Relaxed structures: BaTiF6

The outermost plane of F on both faces of a (11-20) film of BaTiF6 was replaced by H, Cl or Br. The film has 16 atoms in its cell. They relaxed, at the in-plane lattice that an earlier step gave it.

A (11-20) film of BaTiF6, about 7 Å thick, relaxed in PBEsol:
16
Lattice="4.8893 0.0001 0 -1.3786 6.2587 0 0 0 19.2753" pbc="T T F"
F 3.576 0.857 6.449
F -0.066 5.402 6.449
Ti 2.445 0 7.585
F 1.501 1.63 7.662
F 2.01 4.629 7.662
Ba -0.689 3.129 8.057
F 3.567 0.671 9.01
F -0.056 5.588 9.01
F 0.634 2.458 10.265
F 2.877 3.8 10.265
Ba 0 0 11.218
F 2.7 1.499 11.613
F 0.811 4.759 11.613
Ti 1.755 3.129 11.69
F 0.624 2.272 12.826
F 2.887 3.986 12.826

A (11-20) film of BaTiF6, about 7 Å thick, relaxed in r2SCAN:
16
Lattice="4.8893 0.0001 0 -1.3786 6.2587 0 0 0 19.2753" pbc="T T F"
F 3.6 0.818 6.445
F -0.089 5.441 6.445
Ti 2.445 0 7.591
F 1.543 1.656 7.66
F 1.967 4.603 7.66
Ba -0.689 3.129 8.017
F 3.576 0.652 9.009
F -0.065 5.607 9.009
F 0.624 2.478 10.266
F 2.887 3.781 10.266
Ba 0 0 11.258
F 2.657 1.474 11.616
F 0.854 4.785 11.616
Ti 1.755 3.129 11.685
F 0.6 2.312 12.83
F 2.911 3.947 12.83

A (11-20) film of BaTiF6, about 7 Å thick, with H for the outermost F, relaxed in PBEsol:
16
Lattice="4.8893 0.0001 0 -1.3786 6.2587 0 0 0 19.377" pbc="T T F"
H 3.733 0.794 6.808
H -0.222 5.465 6.808
F 1.557 1.607 7.435
F 1.954 4.652 7.435
Ti 2.445 0 7.705
Ba -0.689 3.129 8.097
F 3.454 0.765 9.212
F 0.057 5.494 9.212
F 0.746 2.365 10.165
F 2.765 3.894 10.165
Ba 0 0 11.28
Ti 1.755 3.129 11.672
F 2.643 1.522 11.942
F 0.867 4.737 11.942
H 0.467 2.335 12.569
H 3.043 3.923 12.569

A (11-20) film of BaTiF6, about 7 Å thick, with H for the outermost F, relaxed in r2SCAN:
16
Lattice="4.8893 0.0001 0 -1.3786 6.2587 0 0 0 19.377" pbc="T T F"
H 3.677 0.756 6.678
H -0.167 5.502 6.678
F 1.577 1.646 7.507
F 1.933 4.613 7.507
Ti 2.445 0 7.663
Ba -0.689 3.129 8.075
F 3.52 0.716 9.146
F -0.009 5.543 9.146
F 0.68 2.414 10.231
F 2.831 3.845 10.231
Ba 0 0 11.301
Ti 1.755 3.129 11.714
F 2.623 1.484 11.869
F 0.888 4.775 11.869
H 0.523 2.373 12.699
H 2.988 3.886 12.699

A (11-20) film of BaTiF6, about 7 Å thick, with Cl for the outermost F, relaxed in PBEsol:
16
Lattice="4.8893 0.0001 0 -1.3786 6.2587 0 0 0 19.377" pbc="T T F"
Cl 3.662 1.079 5.93
Cl -0.151 5.18 5.93
Ti 2.445 0 7.523
F 1.489 1.598 7.76
F 2.022 4.661 7.76
Ba -0.689 3.129 8.208
F 3.6 0.674 8.918
F -0.089 5.585 8.918
F 0.6 2.455 10.459
F 2.911 3.804 10.459
Ba 0 0 11.169
F 2.711 1.532 11.617
F 0.8 4.727 11.617
Ti 1.755 3.129 11.854
Cl 0.538 2.05 13.447
Cl 2.973 4.209 13.447

A (11-20) film of BaTiF6, about 7 Å thick, with Cl for the outermost F, relaxed in r2SCAN:
16
Lattice="4.8893 0.0001 0 -1.3786 6.2587 0 0 0 19.377" pbc="T T F"
Cl 3.656 1.091 5.888
Cl -0.145 5.168 5.888
Ti 2.445 0 7.491
F 1.508 1.608 7.754
F 2.002 4.651 7.754
Ba -0.689 3.129 8.204
F 3.607 0.653 8.89
F -0.096 5.605 8.89
F 0.593 2.476 10.487
F 2.917 3.783 10.487
Ba 0 0 11.173
F 2.692 1.521 11.623
F 0.819 4.737 11.623
Ti 1.755 3.129 11.886
Cl 0.544 2.038 13.489
Cl 2.967 4.221 13.489

A (11-20) film of BaTiF6, about 7 Å thick, with Br for the outermost F, relaxed in PBEsol:
16
Lattice="4.8893 0.0001 0 -1.3786 6.2587 0 0 0 19.377" pbc="T T F"
Br 3.656 1.203 5.733
Br -0.146 5.056 5.733
Ti 2.445 0 7.476
F 1.471 1.58 7.755
F 2.04 4.678 7.755
Ba -0.689 3.129 8.254
F 3.606 0.68 8.867
F -0.095 5.579 8.867
F 0.594 2.45 10.51
F 2.917 3.809 10.51
Ba 0 0 11.123
F 2.73 1.549 11.622
F 0.781 4.71 11.622
Ti 1.755 3.129 11.901
Br 0.544 1.926 13.644
Br 2.967 4.332 13.644

A (11-20) film of BaTiF6, about 7 Å thick, with Br for the outermost F, relaxed in r2SCAN:
16
Lattice="4.8893 0.0001 0 -1.3786 6.2587 0 0 0 19.377" pbc="T T F"
Br 3.645 1.222 5.688
Br -0.134 5.037 5.688
Ti 2.445 0 7.442
F 1.492 1.592 7.751
F 2.018 4.666 7.751
Ba -0.689 3.129 8.251
F 3.614 0.658 8.836
F -0.103 5.601 8.836
F 0.586 2.471 10.541
F 2.925 3.787 10.541
Ba 0 0 11.126
F 2.708 1.537 11.626
F 0.803 4.722 11.626
Ti 1.755 3.129 11.935
Br 0.555 1.907 13.689
Br 2.955 4.351 13.689
